NbPtS2TeSe (P1)

This crystal was built from TaPtS2Se2 (Cm; itself made from PtSe2 by substitution) by replacing Ta by Nb, then replacing 50% of the Se by Te in an ordered pattern.

How was it computed?
The geometry is from r2SCAN+D3(BJ) (VASP, 450 eV cutoff). Single-point runs followed with the hybrid HSE06+D3(BJ) (VASP). Values from rev-vdW-DF2 (VASP) follow a separate relaxation.

Computing times, on virtual CPUs of a shared Intel Xeon server
Method | k-points | One run
r2SCAN+D3(BJ) (VASP) | 6×6×6 | not given
r2SCAN+D3(BJ) (GPAW) | 6×6×6 | 12 min on 8 CPUs
rev-vdW-DF2 (VASP) | 6×6×6 | not given
HSE06+D3(BJ) (VASP) | 6×6×6 | not given
One run is the wall time to compute the 12-atom cell from scratch, at fixed geometry with those k-points, plus any analysis of its bands, orbitals and charges, which differs between methods. HSE06+D3(BJ) (VASP) takes its exact exchange from every second k-point along each axis.

The formation energy's elemental references include the S8 molecule. HSE06+D3(BJ) tends to make a metal's bands too wide and its moments too large, so a GGA is often nearer to measurement. The density of states is a broadened average over interpolated bands, and can be 20% or more from the value at the Fermi level itself.

What does the calculation predict?
Property | Method and value
Formation energy (eV/atom) | r2SCAN+D3(BJ) gives −0.661, rev-vdW-DF2 gives −0.613
Volume per atom (Å³) | r2SCAN+D3(BJ) gives 21.82, rev-vdW-DF2 gives 21.61
Density of states within 0.4 eV of E_F (states/eV per atom) | r2SCAN+D3(BJ) gives 0.47, HSE06+D3(BJ) gives 0.36, rev-vdW-DF2 gives 0.51

It has no band gap in r2SCAN+D3(BJ), and the states at the Fermi level are mainly Nb d and Pt d. It has none in HSE06+D3(BJ) either.

What is known of its stability?
Its r2SCAN+D3(BJ) energy of mixing from NbPtS2Se2 and NbPtS2Te2 in the Cm structure is +4 meV/atom.

Where are the atoms?
The crystal is triclinic (P1). Its primitive cell in extended XYZ format, in Å:
12
Lattice="-3.7608 1.7582 -5.6504 -6.695 -1.7987 -0.2591 -2.91 3.5489 5.3996" pbc="T T T"
S -7.643 0.003 -1.987
S -7.562 3.524 -1.905
S -4.324 1.757 -1.334
S -7.175 1.744 4.11
Se -6.015 -0.059 1.2
Se -8.774 1.772 0.862
Te -5.792 3.552 1.387
Te -6.056 1.743 -4.644
Nb -5.349 3.602 -2.617
Nb -5.405 -0.081 -2.567
Pt -9.509 1.727 4.898
Pt -6.591 1.766 -0.463